Relaxed structures: Cu2MnSnS4

Superlattices of Cu2MnSnS4 and Cu2MnSnSe4 were built with (001) interfaces. Each has n planes of S and then n of Se, and n was varied. Each stands free: its atoms and lattice relaxed, so the two kinds of layer share one in-plane lattice. The two pure crystals are given unstrained, in the same structure.

Cu2MnSnSe4 (I-42m), spin-polarized, relaxed in PBE (VASP):
{"group": "I-42m", "cell": {"a": 5.805, "c": 11.51}, "sites": [["Cu", "4d", 0, 0.5, 0.25], ["Mn", "2a", 0, 0, 0], ["Se", "8i", 0.2416, 0.2416, 0.8642], ["Sn", "2b", 0, 0, 0.5]]}
